Relaxed structures: ZrNbO4

In ZrNbO4, one O atom in 16 (next to 2 Nb) was replaced by N or P. All runs used one cell of 24 atoms, in which the atoms and the lattice relaxed.

N substituting for O (next to 2 Nb) in ZrNbO4 (P-4m2), 1 in 16, relaxed in PBE (Quantum ESPRESSO):
24
Lattice="0 7.1553 0 -7.191 0 0 3.5955 3.5776 5.2194" pbc="T T T"
Zr 0 0.023 0.016
Zr -3.595 3.577 0.005
Zr 0 3.555 0.016
Zr -3.595 7.156 0.005
O -5.38 3.634 1.027
O -1.811 3.634 1.027
O -5.38 7.099 1.027
O -1.811 7.099 1.027
N 0 1.789 1.632
O -3.595 5.366 1.622
O -3.595 1.789 1.652
O 0 5.366 1.712
Nb -1.735 1.789 2.572
Nb 1.735 1.789 2.572
Nb -5.382 5.366 2.601
Nb -1.809 5.366 2.601
O -1.79 3.574 3.565
O 1.79 3.574 3.565
O -1.79 7.159 3.565
O 1.79 7.159 3.565
O -3.595 5.366 4.132
O 0 5.366 4.217
O 0 8.944 4.187
O -3.595 8.944 4.283

P substituting for O (next to 2 Nb) in ZrNbO4 (P-4m2), 1 in 16, relaxed in PBE (Quantum ESPRESSO):
24
Lattice="0 7.4184 0 -7.0621 0 0 3.5311 3.7092 5.6002" pbc="T T T"
O -5.258 4.056 0.884
O -1.804 4.056 0.884
O -5.258 7.072 0.884
O -1.804 7.072 0.884
O -3.531 1.855 1.653
P 0 1.855 1.874
O -3.531 5.564 1.973
O 0 5.564 2.025
Nb -5.28 5.564 2.786
Nb -1.782 5.564 2.786
Nb -4.97 9.273 3.118
Nb -2.092 9.273 3.118
O -1.841 3.768 3.72
O 1.841 3.768 3.72
O -1.841 7.359 3.72
O 1.841 7.359 3.72
O -3.531 5.564 4.508
O 0 5.564 4.553
O 0 9.273 4.626
O -3.531 9.273 4.741
Zr 0 3.701 5.519
Zr 0 7.427 5.519
Zr -3.531 3.804 5.593
Zr -3.531 7.323 5.593
